Relaxed structures: KMo3S3

The amount of W in KMo3S3 was varied, by putting it in place of one Mo atom in cells of 28 and 14 atoms. In each cell the atoms and the lattice relaxed.

W substituting for Mo in KMo3S3 (P63/m), 8.33% W, relaxed in LDA (Quantum ESPRESSO):
28
Lattice="8.5275 -0.0008 0 -4.2644 7.3806 0 0 0 8.7417" pbc="T T T"
Mo 1.503 0.247 1.089
Mo 7.565 1.18 1.094
K 4.263 2.457 1.089
S 0.99 2.654 1.09
S -2.464 5.195 1.11
Mo 3.717 5.957 1.089
S 1.468 6.916 1.09
S 2.806 0.463 3.278
Mo 0.542 1.427 3.278
S 6.723 2.189 3.278
S 3.271 4.713 3.278
K 0.01 4.915 3.278
W -3.312 6.21 3.278
Mo 2.755 7.139 3.278
S -2.464 5.195 5.447
Mo 1.503 0.247 5.467
Mo 7.565 1.18 5.462
K 4.263 2.457 5.467
S 0.99 2.654 5.467
Mo 3.717 5.957 5.467
S 1.468 6.916 5.466
S 2.799 0.463 7.649
Mo 0.542 1.421 7.649
S 6.726 2.187 7.649
S 3.273 4.721 7.649
K 0.004 4.921 7.649
Mo -3.302 6.199 7.649
Mo 2.762 7.137 7.649

W substituting for Mo in KMo3S3 (P63/m), 16.7% W, relaxed in LDA (Quantum ESPRESSO):
14
Lattice="0 0 4.3704 8.5323 -0.0029 0 -4.2686 7.3782 0" pbc="T T T"
Mo 1.502 0.252 1.093
Mo 7.569 1.178 1.093
K 4.267 2.451 1.093
S 0.988 2.658 1.093
S -2.467 5.191 1.093
Mo 3.713 5.953 1.093
S 1.465 6.914 1.093
S 2.805 0.456 3.278
Mo 0.541 1.425 3.278
S 6.731 2.185 3.278
S 3.276 4.708 3.278
K 0.012 4.915 3.278
W -3.315 6.207 3.278
Mo 2.758 7.134 3.278
